Relaxed structures: RbTaH6

In RbTaH6 at 2.5 GPa, every Ta atom was replaced by As, Nb, Sb or Bi. Each began in the structure of RbTaH6, and the atoms and the lattice relaxed at 2.5 GPa within its symmetry.

RbTaH6 (Pmmm), at 2.5 GPa, relaxed in r2SCAN+D3(BJ) (our DFT code):
{"group": "Pmmm", "cell": {"a": 3.198, "b": 3.959, "c": 6.836}, "sites": [["H", "2m", 0, 0.2418, 0], ["H", "4v", 0.5, 0.233, 0.2232], ["Rb", "1g", 0, 0.5, 0.5], ["Ta", "1f", 0.5, 0.5, 0]]}

RbTaH6 (Pmmm), at 2.5 GPa, relaxed in rVV10 (our DFT code):
{"group": "Pmmm", "cell": {"a": 3.24, "b": 4.013, "c": 6.862}, "sites": [["H", "2m", 0, 0.2422, 0], ["H", "4v", 0.5, 0.234, 0.2254], ["Rb", "1g", 0, 0.5, 0.5], ["Ta", "1f", 0.5, 0.5, 0]]}

RbTaH6 (Pmmm), at 2.5 GPa, relaxed in r2SCAN+D3(BJ)-ATM (our DFT code):
{"group": "Pmmm", "cell": {"a": 3.202, "b": 3.97, "c": 6.847}, "sites": [["H", "2m", 0, 0.2426, 0], ["H", "4v", 0.5, 0.2336, 0.2229], ["Rb", "1g", 0, 0.5, 0.5], ["Ta", "1f", 0.5, 0.5, 0]]}

RbTaH6 (Pmmm), at 2.5 GPa, relaxed in optB88-vdW (CP2K):
{"group": "Pmmm", "cell": {"a": 3.232, "b": 4.02, "c": 6.846}, "sites": [["H", "2m", 0, 0.2449, 0], ["H", "4v", 0.5, 0.234, 0.2242], ["Rb", "1g", 0, 0.5, 0.5], ["Ta", "1f", 0.5, 0.5, 0]]}

RbAsH6 (Pmmm), at 2.5 GPa, relaxed in r2SCAN+D3(BJ) (our DFT code):
{"group": "Pmmm", "cell": {"a": 3.178, "b": 5.114, "c": 5.92}, "sites": [["As", "1f", 0.5, 0.5, 0], ["H", "2m", 0, 0.3091, 0], ["H", "4v", 0.5, 0.0736, 0.2733], ["Rb", "1g", 0, 0.5, 0.5]]}

RbAsH6 (Pmmm), at 2.5 GPa, relaxed in rVV10 (our DFT code):
{"group": "Pmmm", "cell": {"a": 3.28, "b": 5.102, "c": 5.917}, "sites": [["As", "1f", 0.5, 0.5, 0], ["H", "2m", 0, 0.3065, 0], ["H", "4v", 0.5, 0.0746, 0.2735], ["Rb", "1g", 0, 0.5, 0.5]]}

RbAsH6 (Pmmm), at 2.5 GPa, relaxed in optB88-vdW (CP2K):
{"group": "Pmmm", "cell": {"a": 3.295, "b": 5.2, "c": 5.891}, "sites": [["As", "1f", 0.5, 0.5, 0], ["H", "2m", 0, 0.3088, 0], ["H", "4v", 0.5, 0.073, 0.2714], ["Rb", "1g", 0, 0.5, 0.5]]}

RbNbH6 (Pmmm), at 2.5 GPa, relaxed in r2SCAN+D3(BJ) (our DFT code):
{"group": "Pmmm", "cell": {"a": 3.283, "b": 3.716, "c": 6.897}, "sites": [["H", "2m", 0, 0.2377, 0], ["H", "4v", 0.5, 0.2358, 0.2293], ["Nb", "1f", 0.5, 0.5, 0], ["Rb", "1g", 0, 0.5, 0.5]]}

RbNbH6 (Pmmm), at 2.5 GPa, relaxed in rVV10 (our DFT code):
{"group": "Pmmm", "cell": {"a": 3.328, "b": 3.777, "c": 6.922}, "sites": [["H", "2m", 0, 0.24, 0], ["H", "4v", 0.5, 0.2391, 0.2315], ["Nb", "1f", 0.5, 0.5, 0], ["Rb", "1g", 0, 0.5, 0.5]]}

RbNbH6 (Pmmm), at 2.5 GPa, relaxed in optB88-vdW (CP2K):
{"group": "Pmmm", "cell": {"a": 3.325, "b": 3.781, "c": 6.909}, "sites": [["H", "2m", 0, 0.2403, 0], ["H", "4v", 0.5, 0.2362, 0.2307], ["Nb", "1f", 0.5, 0.5, 0], ["Rb", "1g", 0, 0.5, 0.5]]}

RbSbH6 (Pmmm), at 2.5 GPa, relaxed in r2SCAN+D3(BJ) (our DFT code):
{"group": "Pmmm", "cell": {"a": 3.463, "b": 5.078, "c": 6.209}, "sites": [["H", "2m", 0, 0.2861, 0], ["H", "4v", 0.5, 0.0744, 0.2919], ["Rb", "1g", 0, 0.5, 0.5], ["Sb", "1f", 0.5, 0.5, 0]]}

RbSbH6 (Pmmm), at 2.5 GPa, relaxed in rVV10 (our DFT code):
{"group": "Pmmm", "cell": {"a": 3.561, "b": 5.092, "c": 6.172}, "sites": [["H", "2m", 0, 0.2846, 0], ["H", "4v", 0.5, 0.075, 0.2916], ["Rb", "1g", 0, 0.5, 0.5], ["Sb", "1f", 0.5, 0.5, 0]]}

RbSbH6 (Pmmm), at 2.5 GPa, relaxed in optB88-vdW (CP2K):
{"group": "Pmmm", "cell": {"a": 3.593, "b": 5.221, "c": 6.136}, "sites": [["H", "2m", 0, 0.2889, 0], ["H", "4v", 0.5, 0.0728, 0.2888], ["Rb", "1g", 0, 0.5, 0.5], ["Sb", "1f", 0.5, 0.5, 0]]}

RbBiH6 (Pmmm), at 2.5 GPa, relaxed in r2SCAN+D3(BJ) (our DFT code):
{"group": "Pmmm", "cell": {"a": 3.203, "b": 5.553, "c": 6.438}, "sites": [["Bi", "1f", 0.5, 0.5, 0], ["H", "2m", 0, 0.0687, 0], ["H", "4v", 0.5, 0.0685, 0.2857], ["Rb", "1g", 0, 0.5, 0.5]]}

RbBiH6 (Pmmm), at 2.5 GPa, relaxed in rVV10 (our DFT code):
{"group": "Pmmm", "cell": {"a": 3.297, "b": 5.5, "c": 6.417}, "sites": [["Bi", "1f", 0.5, 0.5, 0], ["H", "2m", 0, 0.0702, 0], ["H", "4v", 0.5, 0.0701, 0.2837], ["Rb", "1g", 0, 0.5, 0.5]]}

RbBiH6 (Pmmm), at 2.5 GPa, relaxed in r2SCAN+D3(BJ)-ATM (our DFT code):
{"group": "Pmmm", "cell": {"a": 3.205, "b": 5.579, "c": 6.446}, "sites": [["Bi", "1f", 0.5, 0.5, 0], ["H", "2m", 0, 0.0684, 0], ["H", "4v", 0.5, 0.0682, 0.2859], ["Rb", "1g", 0, 0.5, 0.5]]}

RbBiH6 (Pmmm), at 2.5 GPa, relaxed in optB88-vdW (CP2K):
{"group": "Pmmm", "cell": {"a": 3.308, "b": 5.662, "c": 6.464}, "sites": [["Bi", "1f", 0.5, 0.5, 0], ["H", "2m", 0, 0.0677, 0], ["H", "4v", 0.5, 0.0676, 0.2887], ["Rb", "1g", 0, 0.5, 0.5]]}
